Relaxed structures from a DFT study of vanadium (V, which isn't a vacancy) on Si's site in SiC (F-43m)

They can include metastable forms and reference structures, such as a clean host or a free molecule. Learned potentials proposed many of the starting structures, and made any amorphous part.

A periodic cell (C36Si35V, charge +1), relaxed in HSE06:
72
Lattice="0 -4.3567 8.7134 8.7134 0 4.3567 -4.3567 8.7134 0" pbc="T T T"
C 1.111 1.11 1.109
C -1.089 3.27 1.09
Si 2.195 -0.017 2.192
Si -0.017 2.192 2.193
Si -2.178 4.356 2.185
Si 0.002 6.528 2.177
C 1.091 -1.089 3.272
C -1.094 1.091 3.271
C 3.269 1.089 3.269
C 1.089 3.268 3.27
C -1.089 5.445 3.268
C 3.267 5.439 3.265
C 1.087 7.622 3.266
Si 2.167 6.521 4.337
Si 0.002 0.004 4.358
Si 4.356 -0.001 4.358
Si 2.178 2.179 4.359
Si 6.52 2.194 4.377
Si -0.001 4.357 4.354
Si 4.355 4.355 4.36
Si -2.171 6.537 4.358
C 3.269 -1.089 5.446
C 1.088 1.09 5.445
C 5.44 1.09 5.447
C -1.09 3.265 5.442
C 3.267 3.268 5.445
C -3.267 5.447 5.442
C 1.092 5.448 5.446
C 5.447 5.441 5.448
C 3.254 7.607 5.463
Si 0.019 -2.161 6.52
Si 4.361 -2.174 6.532
Si 2.182 0.007 6.531
Si 6.522 0.018 6.547
Si 0.002 2.18 6.534
Si 4.351 2.183 6.538
Si -2.167 4.374 6.522
Si 2.18 4.356 6.534
Si 4.376 6.521 6.551
C 1.092 -1.084 7.622
C 5.443 -1.091 7.625
C -1.088 1.088 7.624
C 3.267 1.089 7.624
C -3.251 3.249 7.611
C 1.089 3.269 7.621
C 5.444 3.266 7.625
C -1.085 5.447 7.621
C 3.268 5.445 7.626
V 0.002 -4.352 8.714
Si 2.194 -2.163 8.694
Si 6.536 -2.178 8.714
Si 0.003 0.001 8.716
Si 4.353 0.001 8.711
Si -2.164 2.164 8.733
Si 2.175 2.176 8.707
Si 6.53 2.183 8.717
Si 0.003 4.355 8.71
Si 4.359 4.355 8.712
C 5.445 -3.268 9.801
C 3.273 -1.09 9.803
C 7.623 -1.085 9.801
C 1.091 1.087 9.802
C 5.445 1.089 9.805
C -1.085 3.266 9.802
C 3.266 3.265 9.798
Si 4.358 -2.179 10.893
Si 2.176 -0.005 10.888
Si 6.535 0.002 10.895
Si 4.337 2.164 10.879
Si 2.165 4.338 10.877
C 7.607 -3.249 11.963
C 5.444 -1.088 11.982

A periodic cell (C36Si35V, charge -1, net moment 2 μB), relaxed in HSE06:
72
Lattice="0 -4.3567 8.7134 8.7134 0 4.3567 -4.3567 8.7134 0" pbc="T T T"
C -1.085 3.27 1.087
C 1.169 1.167 1.166
Si 2.188 0.012 2.186
Si 0.019 2.19 2.182
Si -2.175 4.359 2.175
Si 2.183 4.359 2.183
Si 0.001 6.538 2.18
C 1.09 -1.089 3.268
C -1.084 1.096 3.258
C 3.285 1.09 3.284
C 1.093 3.285 3.283
C -1.087 5.445 3.269
C 3.261 5.448 3.273
C 1.087 7.626 3.27
Si 0 0.008 4.344
Si 6.53 2.19 4.341
Si 4.364 0.003 4.365
Si -2.173 2.175 4.351
Si 2.183 2.182 4.358
Si 0.002 4.355 4.361
Si 4.35 4.368 4.358
Si -2.181 6.535 4.356
Si 2.168 6.531 4.373
C 3.268 -1.092 5.447
C 1.092 1.088 5.443
C 5.452 1.09 5.449
C -1.08 3.262 5.43
C 3.269 3.269 5.45
C -3.271 5.443 5.441
C 5.444 5.444 5.448
C 1.074 5.433 5.453
C 3.193 7.551 5.522
Si -0.015 -2.172 6.527
Si 4.353 -2.181 6.54
Si 2.179 -0.002 6.535
Si 6.531 -0.013 6.544
Si 0.001 2.175 6.532
Si 4.362 2.179 6.535
Si -2.177 4.344 6.526
Si 2.176 4.355 6.54
Si 4.345 6.53 6.543
C -3.192 3.189 7.548
C 1.093 -1.093 7.622
C 5.428 -1.092 7.635
C -1.074 1.075 7.624
C 3.268 1.089 7.622
C 1.086 3.262 7.625
C 5.449 3.268 7.624
C -1.096 5.442 7.62
C 3.267 5.429 7.64
Si 2.187 -2.172 8.725
Si 6.532 -2.178 8.713
Si 0.007 -0.006 8.71
Si 4.358 0 8.715
Si -2.172 2.172 8.705
Si 2.18 2.178 8.715
Si 4.353 4.348 8.72
V -4.353 4.355 8.713
Si -0.01 4.358 8.706
C 5.425 -3.268 9.787
C 3.28 -1.071 9.803
C 7.627 -1.072 9.782
C 1.091 1.088 9.804
C 5.449 1.08 9.785
C -1.086 3.267 9.802
C 3.267 3.26 9.808
Si 4.358 -2.171 10.893
Si 6.537 0.002 10.887
Si 4.368 2.167 10.889
Si 2.17 4.371 10.885
C 7.548 -3.192 11.906
C 5.43 -1.067 11.982

A periodic cell (C36Si35V, net moment 1 μB), relaxed in HSE06:
72
Lattice="0 -4.3567 8.7134 8.7134 0 4.3567 -4.3567 8.7134 0" pbc="T T T"
C 1.131 1.126 1.149
C -1.089 3.267 1.087
Si 2.198 -0.002 2.193
Si 0 2.194 2.193
Si -2.177 4.356 2.18
Si 2.178 4.356 2.18
Si 0.002 6.532 2.177
C 1.097 -1.089 3.272
C -1.091 1.095 3.269
C 3.281 1.089 3.281
C 1.093 3.278 3.28
C -1.086 5.444 3.266
C 3.266 5.444 3.271
C 1.09 7.62 3.267
Si 0.004 0.007 4.351
Si 4.367 0.001 4.362
Si -2.179 2.18 4.359
Si 2.184 2.181 4.36
Si 6.533 2.181 4.355
Si 0.004 4.36 4.359
Si 4.356 4.36 4.359
Si -2.171 6.536 4.357
Si 2.177 6.534 4.361
C 3.273 -1.089 5.446
C 1.092 1.09 5.444
C -1.082 3.266 5.434
C 3.27 3.271 5.449
C -3.263 5.446 5.44
C 1.09 5.446 5.449
C 5.448 5.446 5.447
C 5.448 1.092 5.45
C 3.235 7.592 5.505
Si 0.005 -2.163 6.516
Si 4.359 -2.176 6.537
Si 2.182 0.001 6.532
Si 6.525 0.005 6.55
Si 0.001 2.178 6.531
Si 4.356 2.18 6.537
Si -2.167 4.359 6.521
Si 2.18 4.357 6.538
Si 4.364 6.522 6.555
C 1.094 -1.091 7.622
C 5.436 -1.09 7.631
C -1.085 1.084 7.623
C 3.267 1.088 7.623
C -3.231 3.232 7.568
C 1.086 3.266 7.621
C 5.446 3.267 7.625
C -1.09 5.447 7.619
C 3.268 5.435 7.638
V 0.002 -4.354 8.713
Si 2.183 -2.177 8.714
Si 6.533 -2.178 8.714
Si 0.003 -0.005 8.711
Si 4.351 -0.004 8.713
Si -2.174 2.174 8.712
Si 2.175 2.175 8.709
Si -0.006 4.355 8.707
Si 4.358 4.351 8.72
C 5.432 -3.27 9.79
C 3.269 -1.086 9.805
C 7.624 -1.077 9.788
C 1.089 1.084 9.801
C 5.444 1.08 9.793
C -1.087 3.262 9.801
C 3.262 3.259 9.8
Si 4.358 -2.178 10.892
Si 6.535 0.001 10.889
Si 4.352 2.162 10.878
Si 2.163 4.353 10.876
C 7.587 -3.232 11.919
C 5.442 -1.083 11.982

A periodic cell (C36Si35V, charge -2, net moment 3 μB), relaxed in HSE06:
72
Lattice="0 -4.3567 8.7134 8.7134 0 4.3567 -4.3567 8.7134 0" pbc="T T T"
C -1.087 3.268 1.089
C 1.177 1.165 1.165
Si 2.19 0.017 2.182
Si 0.021 2.185 2.179
Si -2.178 4.359 2.175
Si 2.183 4.36 2.183
Si -0.001 6.536 2.179
C 1.094 -1.088 3.267
C -1.085 1.096 3.26
C 3.286 1.09 3.288
C 1.09 3.287 3.281
C -1.09 5.445 3.268
C 3.262 5.449 3.271
C 1.082 7.625 3.27
Si 0 0.009 4.344
Si 6.528 2.187 4.343
Si 4.364 0.004 4.368
Si -2.172 2.177 4.354
Si 2.181 2.182 4.355
Si -0.001 4.357 4.36
Si 4.352 4.37 4.356
Si -2.182 6.533 4.358
Si 2.167 6.533 4.371
C 3.267 -1.092 5.449
C 1.092 1.089 5.442
C -1.08 3.263 5.431
C 3.266 3.27 5.448
C -3.271 5.442 5.445
C 1.073 5.432 5.45
C 5.444 5.445 5.449
C 5.45 1.089 5.452
C 3.185 7.547 5.518
Si -0.015 -2.176 6.531
Si 2.176 -0.002 6.535
Si 6.536 -0.012 6.538
Si 0 2.174 6.533
Si 4.359 2.177 6.532
Si -2.176 4.344 6.533
Si 2.175 4.357 6.538
Si -0.001 6.53 6.54
Si 4.345 6.533 6.542
C 1.096 -1.096 7.624
C 5.429 -1.088 7.633
C -1.071 1.071 7.624
C 3.266 1.089 7.621
C -3.182 3.187 7.552
C 1.087 3.263 7.625
C 5.447 3.265 7.624
C -1.091 5.442 7.619
C 3.268 5.429 7.639
V 0.002 -4.355 8.713
Si 2.19 -2.179 8.728
Si 6.531 -2.177 8.71
Si 0.008 -0.008 8.711
Si 4.36 0.004 8.714
Si -2.168 2.172 8.703
Si 2.178 2.176 8.715
Si -0.01 4.36 8.706
Si 4.355 4.35 8.721
C 5.429 -3.268 9.784
C 3.28 -1.067 9.802
C 7.627 -1.074 9.782
C 1.091 1.086 9.805
C 5.449 1.082 9.786
C -1.084 3.266 9.803
C 3.266 3.26 9.806
Si 4.356 -2.174 10.89
Si 6.537 0.004 10.887
Si 4.37 2.172 10.893
Si 2.167 4.37 10.889
C 7.536 -3.192 11.904
C 5.432 -1.067 11.98

A periodic cell (C36Si35V, charge -3, net moment 2 μB), relaxed in HSE06:
72
Lattice="0 -4.3567 8.7134 8.7134 0 4.3567 -4.3567 8.7134 0" pbc="T T T"
C -1.087 3.266 1.091
C 1.188 1.165 1.167
Si 2.194 0.016 2.181
Si 0.024 2.182 2.177
Si -2.178 4.357 2.176
Si 2.184 4.361 2.182
Si -0.002 6.535 2.181
C 1.095 -1.089 3.266
C -1.084 1.095 3.259
C 3.287 1.091 3.289
C 1.092 3.286 3.279
C -1.09 5.443 3.269
C 3.26 5.451 3.271
C 1.077 7.623 3.269
Si 0.001 0.008 4.344
Si 6.527 2.186 4.343
Si 4.363 0.004 4.369
Si -2.171 2.176 4.352
Si 2.182 2.183 4.355
Si 0 4.353 4.359
Si 4.351 4.373 4.356
Si -2.182 6.533 4.358
Si 2.165 6.537 4.371
C 3.268 -1.094 5.449
C 1.093 1.088 5.441
C -1.081 3.263 5.43
C 3.266 3.271 5.448
C -3.271 5.44 5.445
C 1.073 5.431 5.448
C 5.446 1.091 5.452
C 5.445 5.445 5.45
C 3.176 7.547 5.519
Si -0.016 -2.179 6.533
Si 2.177 -0.002 6.535
Si 6.533 -0.009 6.535
Si 0 2.173 6.532
Si 4.358 2.178 6.534
Si -2.175 4.344 6.537
Si 2.173 4.357 6.538
Si 0.001 6.531 6.541
Si 4.344 6.537 6.538
C 1.096 -1.098 7.622
C 5.43 -1.086 7.634
C -1.069 1.069 7.625
C 3.267 1.088 7.622
C -3.175 3.185 7.551
C 1.087 3.26 7.623
C 5.446 3.266 7.626
C -1.088 5.443 7.618
C 3.266 5.432 7.636
V 0.003 -4.349 8.714
Si 2.193 -2.179 8.727
Si 6.528 -2.177 8.71
Si 0.009 -0.01 8.711
Si 4.361 0.007 8.716
Si -2.166 2.173 8.703
Si 2.178 2.175 8.714
Si -0.009 4.359 8.704
Si 4.352 4.353 8.72
C 5.428 -3.269 9.783
C 3.281 -1.065 9.802
C 7.626 -1.076 9.783
C 1.089 1.085 9.805
C 5.449 1.086 9.789
C -1.08 3.264 9.803
C 3.263 3.261 9.805
Si 4.356 -2.173 10.891
Si 6.537 0.004 10.889
Si 4.369 2.176 10.896
Si 2.164 4.369 10.891
C 7.527 -3.192 11.902
C 5.432 -1.064 11.981

A periodic cell (C36Si35V, charge +1), relaxed in DD-RSH-CAM:
72
Lattice="0 -4.3567 8.7134 8.7134 0 4.3567 -4.3567 8.7134 0" pbc="T T T"
C 1.103 1.103 1.101
C -1.09 3.271 1.091
Si 2.195 -0.017 2.193
Si -0.018 2.193 2.193
Si -2.18 4.356 2.186
Si 0.002 6.529 2.178
C 1.091 -1.088 3.271
C -1.092 1.092 3.272
C 3.269 1.09 3.267
C 1.089 3.267 3.269
C -1.089 5.445 3.268
C 3.266 5.439 3.267
C 1.088 7.622 3.266
Si 2.166 6.521 4.338
Si 0.002 0.004 4.361
Si 4.355 0 4.358
Si 2.179 2.179 4.358
Si 6.521 2.194 4.376
Si -0.001 4.356 4.355
Si 4.356 4.354 4.36
Si -2.172 6.537 4.358
C 3.269 -1.089 5.446
C 1.089 1.091 5.445
C 5.442 1.091 5.446
C -1.091 3.265 5.444
C 3.267 3.268 5.445
C -3.267 5.446 5.442
C 1.093 5.446 5.445
C 5.446 5.442 5.449
C 3.26 7.616 5.456
Si 0.02 -2.161 6.52
Si 4.363 -2.173 6.53
Si 2.182 0.007 6.531
Si 6.521 0.021 6.549
Si 0.002 2.179 6.535
Si 4.352 2.182 6.538
Si -2.165 4.376 6.522
Si 2.18 4.356 6.534
Si 4.376 6.523 6.551
C 1.092 -1.086 7.621
C 5.445 -1.091 7.624
C -1.09 1.089 7.624
C 3.268 1.089 7.623
C -3.258 3.257 7.616
C 1.089 3.268 7.622
C 5.444 3.266 7.627
C -1.083 5.448 7.62
C 3.268 5.446 7.625
V 0.001 -4.352 8.714
Si 2.195 -2.164 8.693
Si 6.537 -2.177 8.713
Si 0.002 0.002 8.713
Si 4.354 0.001 8.711
Si -2.165 2.164 8.732
Si 2.175 2.174 8.707
Si 6.53 2.182 8.718
Si 0.004 4.355 8.711
Si 4.356 4.356 8.712
C 5.447 -3.267 9.801
C 3.271 -1.089 9.801
C 7.623 -1.087 9.803
C 1.089 1.086 9.802
C 5.444 1.089 9.806
C -1.086 3.265 9.802
C 3.265 3.264 9.799
Si 4.358 -2.179 10.89
Si 2.175 -0.005 10.887
Si 6.535 0.001 10.895
Si 4.336 2.162 10.879
Si 2.165 4.338 10.876
C 7.614 -3.256 11.97
C 5.444 -1.089 11.981

A periodic cell (C36Si35V, charge -1, net moment 2 μB), relaxed in DD-RSH-CAM:
72
Lattice="0 -4.3567 8.7134 8.7134 0 4.3567 -4.3567 8.7134 0" pbc="T T T"
C -1.085 3.269 1.087
C 1.173 1.169 1.169
Si 2.189 0.014 2.188
Si 0.021 2.192 2.183
Si -2.175 4.359 2.174
Si 2.184 4.361 2.184
Si 0.001 6.538 2.18
C 1.09 -1.089 3.267
C -1.083 1.095 3.257
C 3.286 1.09 3.285
C 1.094 3.287 3.284
C -1.087 5.445 3.269
C 3.261 5.45 3.274
C 1.088 7.626 3.271
Si 0 0.008 4.343
Si -2.172 2.175 4.35
Si 6.528 2.192 4.34
Si 4.364 0.003 4.366
Si 2.183 2.182 4.358
Si 0.002 4.355 4.361
Si 4.35 4.369 4.358
Si -2.181 6.534 4.355
Si 2.167 6.53 4.376
C 3.267 -1.093 5.447
C 1.093 1.088 5.443
C 5.453 1.089 5.449
C -1.079 3.261 5.428
C 3.269 3.269 5.45
C -3.271 5.442 5.442
C 5.445 5.445 5.448
C 1.072 5.432 5.453
C 3.191 7.548 5.524
Si -0.016 -2.171 6.525
Si 4.352 -2.182 6.541
Si 2.178 -0.003 6.536
Si 6.53 -0.015 6.545
Si 0.002 2.175 6.531
Si 4.362 2.178 6.535
Si -2.176 4.341 6.525
Si 2.176 4.354 6.54
Si 4.343 6.529 6.544
C -3.19 3.187 7.547
C 1.093 -1.094 7.622
C 5.426 -1.093 7.635
C -1.073 1.074 7.624
C 3.268 1.089 7.621
C 1.086 3.262 7.625
C 5.449 3.267 7.624
C -1.098 5.441 7.62
C 3.267 5.427 7.641
V 0.001 -4.354 8.713
Si 2.188 -2.171 8.727
Si 6.532 -2.178 8.713
Si 0.008 -0.006 8.71
Si 4.358 0 8.715
Si -2.171 2.171 8.703
Si 2.181 2.178 8.716
Si 4.353 4.347 8.72
Si -0.01 4.357 8.706
C 5.424 -3.268 9.786
C 3.28 -1.07 9.803
C 7.627 -1.071 9.78
C 1.091 1.089 9.804
C 5.449 1.079 9.783
C -1.087 3.267 9.802
C 3.268 3.26 9.809
Si 4.358 -2.17 10.894
Si 6.537 0.002 10.886
Si 4.371 2.166 10.888
Si 2.168 4.372 10.883
C 7.544 -3.189 11.902
C 5.429 -1.065 11.982

A periodic cell (C36Si35V, net moment 1 μB), relaxed in DD-RSH-CAM:
72
Lattice="0 -4.3567 8.7134 8.7134 0 4.3567 -4.3567 8.7134 0" pbc="T T T"
V -4.351 8.707 0.002
C 1.141 1.122 1.14
C -1.086 3.267 1.089
Si 2.198 -0.003 2.195
Si 0.003 2.187 2.185
Si -2.177 4.356 2.179
Si 2.181 4.356 2.18
Si 0.002 6.531 2.178
C 1.093 -1.091 3.27
C -1.088 1.094 3.268
C 3.283 1.088 3.28
C 1.094 3.273 3.274
C -1.089 5.445 3.267
C 3.269 5.447 3.27
C 1.088 7.62 3.268
Si 0.002 0.004 4.353
Si 4.364 0 4.364
Si -2.176 2.181 4.357
Si 2.183 2.179 4.359
Si 6.531 2.186 4.359
Si 0.004 4.356 4.354
Si 4.356 4.36 4.358
Si -2.176 6.535 4.357
Si 2.173 6.53 4.356
C 3.269 -1.091 5.446
C 1.092 1.088 5.444
C 5.447 1.093 5.45
C -1.08 3.266 5.433
C 3.268 3.27 5.448
C -3.267 5.447 5.442
C 1.086 5.444 5.447
C 5.447 5.446 5.447
C 3.222 7.595 5.498
Si 0.002 -2.171 6.527
Si 4.358 -2.176 6.537
Si 2.18 0 6.534
Si 0.002 2.178 6.532
Si 4.356 2.181 6.536
Si -2.165 4.361 6.518
Si 2.178 4.357 6.537
Si 4.361 6.528 6.546
Si 6.522 0.007 6.551
C 1.091 -1.091 7.623
C 5.434 -1.089 7.632
C -1.082 1.082 7.624
C 3.266 1.089 7.622
C -3.218 3.235 7.574
C 1.087 3.266 7.622
C 5.446 3.267 7.624
C -1.091 5.447 7.619
C 3.267 5.439 7.632
Si 2.186 -2.172 8.712
Si 6.531 -2.178 8.713
Si 0.005 -0.003 8.713
Si 4.353 0.001 8.714
Si -2.169 2.171 8.716
Si 2.178 2.176 8.711
Si -0.006 4.356 8.707
Si 4.357 4.354 8.716
C 5.433 -3.269 9.791
C 3.273 -1.083 9.804
C 7.624 -1.083 9.794
C 1.091 1.086 9.803
C 5.446 1.087 9.797
C -1.086 3.263 9.803
C 3.265 3.262 9.8
Si 4.358 -2.177 10.892
Si 6.536 0.002 10.89
Si 4.354 2.171 10.884
Si 2.163 4.352 10.877
C 7.578 -3.238 11.931
C 5.442 -1.083 11.981

A periodic cell (C36Si35V, charge -2, net moment 3 μB), relaxed in DD-RSH-CAM:
72
Lattice="0 -4.3567 8.7134 8.7134 0 4.3567 -4.3567 8.7134 0" pbc="T T T"
C -1.086 3.267 1.089
C 1.178 1.168 1.168
Si 2.191 0.018 2.185
Si 0.022 2.187 2.182
Si -2.178 4.359 2.175
Si 2.184 4.361 2.184
Si -0.001 6.538 2.179
C 1.093 -1.088 3.266
C -1.084 1.095 3.258
C 3.288 1.09 3.289
C 1.091 3.289 3.282
C -1.09 5.446 3.267
C 3.263 5.451 3.272
C 1.083 7.625 3.27
Si 0.001 0.009 4.344
Si 6.527 2.189 4.342
Si 4.364 0.003 4.368
Si -2.171 2.176 4.352
Si 2.182 2.183 4.356
Si -0.001 4.357 4.36
Si 4.351 4.37 4.356
Si -2.183 6.533 4.358
Si 2.166 6.532 4.373
C 3.267 -1.093 5.449
C 1.092 1.089 5.442
C -1.079 3.262 5.429
C 3.267 3.27 5.448
C -3.272 5.441 5.445
C 5.444 5.446 5.448
C 5.452 1.088 5.451
C 1.072 5.431 5.45
C 3.185 7.545 5.52
Si -0.016 -2.173 6.529
Si 2.176 -0.002 6.536
Si 6.535 -0.014 6.54
Si 0.001 2.174 6.533
Si 4.359 2.177 6.532
Si -2.175 4.342 6.531
Si 2.175 4.356 6.538
Si -0.003 6.529 6.54
Si 4.343 6.531 6.543
C 1.096 -1.098 7.625
C 5.427 -1.089 7.633
C -1.07 1.07 7.624
C 3.266 1.089 7.621
C -3.182 3.186 7.55
C 1.087 3.263 7.625
C 5.448 3.264 7.623
C -1.094 5.441 7.619
C 3.267 5.427 7.64
V 0.002 -4.351 8.713
Si 2.192 -2.177 8.73
Si 6.53 -2.177 8.71
Si 0.009 -0.007 8.711
Si 4.359 0.003 8.714
Si -2.167 2.171 8.701
Si 2.179 2.177 8.715
Si 4.355 4.349 8.72
Si -0.011 4.359 8.706
C 5.427 -3.268 9.783
C 3.281 -1.066 9.803
C 7.626 -1.074 9.781
C 1.091 1.087 9.805
C 5.449 1.081 9.784
C -1.086 3.266 9.803
C 3.266 3.26 9.807
Si 4.356 -2.173 10.891
Si 6.537 0.004 10.887
Si 4.372 2.17 10.891
Si 2.166 4.371 10.887
C 7.535 -3.189 11.901
C 5.431 -1.065 11.98

A periodic cell (C36Si35V, charge -3, net moment 2 μB), relaxed in DD-RSH-CAM:
72
Lattice="0 -4.3567 8.7134 8.7134 0 4.3567 -4.3567 8.7134 0" pbc="T T T"
C -1.086 3.265 1.09
C 1.189 1.167 1.169
Si 2.194 0.016 2.183
Si 0.024 2.183 2.179
Si -2.178 4.357 2.177
Si 2.184 4.36 2.182
Si -0.002 6.535 2.18
C 1.095 -1.088 3.266
C -1.084 1.095 3.259
C 3.288 1.09 3.289
C 1.092 3.286 3.279
C -1.089 5.442 3.269
C 3.26 5.45 3.271
C 1.078 7.623 3.269
Si 0.001 0.008 4.344
Si 6.525 2.187 4.342
Si 4.364 0.004 4.369
Si -2.171 2.176 4.352
Si 2.183 2.183 4.355
Si 0 4.354 4.36
Si 4.35 4.372 4.356
Si -2.181 6.533 4.358
Si 2.165 6.536 4.372
C 3.268 -1.094 5.449
C 1.093 1.088 5.441
C -1.08 3.263 5.43
C 3.266 3.271 5.449
C -3.271 5.441 5.445
C 1.073 5.431 5.448
C 5.444 5.445 5.45
C 5.447 1.091 5.452
C 3.176 7.545 5.521
Si -0.017 -2.178 6.531
Si 2.178 -0.002 6.535
Si 6.532 -0.011 6.537
Si 0 2.173 6.532
Si 4.358 2.178 6.534
Si -2.174 4.343 6.535
Si 2.173 4.356 6.538
Si 0.001 6.531 6.541
Si 4.343 6.536 6.539
C -3.175 3.183 7.549
C 1.096 -1.099 7.622
C 5.429 -1.086 7.635
C -1.069 1.069 7.625
C 3.267 1.088 7.622
C 1.087 3.261 7.623
C 5.446 3.266 7.626
C -1.089 5.443 7.618
C 3.267 5.432 7.636
V 0.003 -4.347 8.714
Si 2.194 -2.177 8.728
Si 6.528 -2.177 8.711
Si 0.009 -0.01 8.71
Si 4.361 0.007 8.717
Si -2.167 2.172 8.702
Si 2.177 2.175 8.714
Si -0.01 4.359 8.703
Si 4.351 4.353 8.72
C 5.427 -3.269 9.783
C 3.282 -1.065 9.802
C 7.626 -1.075 9.783
C 1.089 1.085 9.804
C 5.449 1.085 9.789
C -1.081 3.264 9.803
C 3.263 3.261 9.805
Si 4.356 -2.173 10.891
Si 6.537 0.003 10.889
Si 4.37 2.175 10.896
Si 2.164 4.37 10.889
C 7.526 -3.19 11.899
C 5.431 -1.064 11.981
